Relaxed structures: Mg4CuGa

In Mg4CuGa, every Cu atom was replaced by Ni, Zn or Au. Each began in the structure of Mg4CuGa, and the atoms and the lattice relaxed within its symmetry.

Mg4CuGa (I422), relaxed in vdW-DF3-opt1 (Quantum ESPRESSO):
{"group": "I422", "cell": {"a": 6.593, "c": 5.136}, "sites": [["Cu", "2a", 0, 0, 0], ["Ga", "2b", 0, 0, 0.5], ["Mg", "8j", 0.1614, 0.3386, 0.75]]}

Mg4CuGa (I422), relaxed in AM05 (VASP):
{"group": "I422", "cell": {"a": 6.632, "c": 5.135}, "sites": [["Cu", "2a", 0, 0, 0], ["Ga", "2b", 0, 0, 0.5], ["Mg", "8j", 0.1612, 0.3388, 0.75]]}

Mg4NiGa (I422), relaxed in PBEsol (our DFT code):
{"group": "I422", "cell": {"a": 6.595, "c": 4.976}, "sites": [["Ga", "2b", 0, 0, 0.5], ["Mg", "8j", 0.162, 0.338, 0.75], ["Ni", "2a", 0, 0, 0]]}

Mg4NiGa (I422), relaxed in vdW-DF3-opt1 (Quantum ESPRESSO):
{"group": "I422", "cell": {"a": 6.573, "c": 4.978}, "sites": [["Ga", "2b", 0, 0, 0.5], ["Mg", "8j", 0.1617, 0.3383, 0.75], ["Ni", "2a", 0, 0, 0]]}

Mg4NiGa (I422), relaxed in AM05 (VASP):
{"group": "I422", "cell": {"a": 6.602, "c": 4.982}, "sites": [["Ga", "2b", 0, 0, 0.5], ["Mg", "8j", 0.1618, 0.3382, 0.75], ["Ni", "2a", 0, 0, 0]]}

Mg4NiGa (I422), relaxed in HSE06 (our DFT code):
{"group": "I422", "cell": {"a": 6.606, "c": 5.048}, "sites": [["Ga", "2b", 0, 0, 0.5], ["Mg", "8j", 0.1633, 0.3367, 0.75], ["Ni", "2a", 0, 0, 0]]}

Mg4ZnGa (I422), relaxed in PBEsol (our DFT code):
{"group": "I422", "cell": {"a": 6.674, "c": 5.329}, "sites": [["Ga", "2b", 0, 0, 0.5], ["Mg", "8j", 0.1613, 0.3387, 0.75], ["Zn", "2a", 0, 0, 0]]}

Mg4ZnGa (I422), relaxed in vdW-DF3-opt1 (Quantum ESPRESSO):
{"group": "I422", "cell": {"a": 6.648, "c": 5.334}, "sites": [["Ga", "2b", 0, 0, 0.5], ["Mg", "8j", 0.1609, 0.3391, 0.75], ["Zn", "2a", 0, 0, 0]]}

Mg4ZnGa (I422), relaxed in AM05 (VASP):
{"group": "I422", "cell": {"a": 6.682, "c": 5.33}, "sites": [["Ga", "2b", 0, 0, 0.5], ["Mg", "8j", 0.161, 0.339, 0.75], ["Zn", "2a", 0, 0, 0]]}

Mg4ZnGa (I422), relaxed in HSE06 (our DFT code):
{"group": "I422", "cell": {"a": 6.834, "c": 5.226}, "sites": [["Ga", "2b", 0, 0, 0.5], ["Mg", "8j", 0.1568, 0.3432, 0.75], ["Zn", "2a", 0, 0, 0]]}

Mg4AuGa (I422), relaxed in PBEsol (our DFT code):
{"group": "I422", "cell": {"a": 6.651, "c": 5.393}, "sites": [["Au", "2a", 0, 0, 0], ["Ga", "2b", 0, 0, 0.5], ["Mg", "8j", 0.164, 0.336, 0.75]]}

Mg4AuGa (I422), relaxed in vdW-DF3-opt1 (Quantum ESPRESSO):
{"group": "I422", "cell": {"a": 6.588, "c": 5.505}, "sites": [["Au", "2a", 0, 0, 0], ["Ga", "2b", 0, 0, 0.5], ["Mg", "8j", 0.1661, 0.3339, 0.75]]}

Mg4AuGa (I422), relaxed in AM05 (VASP):
{"group": "I422", "cell": {"a": 6.671, "c": 5.356}, "sites": [["Au", "2a", 0, 0, 0], ["Ga", "2b", 0, 0, 0.5], ["Mg", "8j", 0.1627, 0.3373, 0.75]]}

Mg4AuGa (I422), relaxed in HSE06 (our DFT code):
{"group": "I422", "cell": {"a": 6.671, "c": 5.485}, "sites": [["Au", "2a", 0, 0, 0], ["Ga", "2b", 0, 0, 0.5], ["Mg", "8j", 0.1673, 0.3327, 0.75]]}

Mg4AuGa (I422), held on the lattice of Mg4CuGa, relaxed in r2SCAN (our DFT code):
{"group": "I422", "cell": {"a": 6.616, "c": 5.173}, "sites": [["Au", "2a", 0, 0, 0], ["Ga", "2b", 0, 0, 0.5], ["Mg", "8j", 0.1599, 0.3401, 0.75]]}

Mg4AuGa (I422), held on the lattice of Mg4CuGa, relaxed in PBEsol (our DFT code):
{"group": "I422", "cell": {"a": 6.624, "c": 5.129}, "sites": [["Au", "2a", 0, 0, 0], ["Ga", "2b", 0, 0, 0.5], ["Mg", "8j", 0.1583, 0.3417, 0.75]]}

Mg4AuGa (I422), held on the lattice of Mg4CuGa, relaxed in vdW-DF3-opt1 (Quantum ESPRESSO):
{"group": "I422", "cell": {"a": 6.594, "c": 5.135}, "sites": [["Au", "2a", 0, 0, 0], ["Ga", "2b", 0, 0, 0.5], ["Mg", "8j", 0.1578, 0.3422, 0.75]]}

Mg4AuGa (I422), held on the lattice of Mg4CuGa, relaxed in AM05 (VASP):
{"group": "I422", "cell": {"a": 6.632, "c": 5.135}, "sites": [["Au", "2a", 0, 0, 0], ["Ga", "2b", 0, 0, 0.5], ["Mg", "8j", 0.1585, 0.3415, 0.75]]}

Mg4AuGa (I422), held on the lattice of Mg4CuGa, relaxed in HSE06 (our DFT code):
{"group": "I422", "cell": {"a": 6.636, "c": 5.284}, "sites": [["Au", "2a", 0, 0, 0], ["Ga", "2b", 0, 0, 0.5], ["Mg", "8j", 0.1626, 0.3374, 0.75]]}
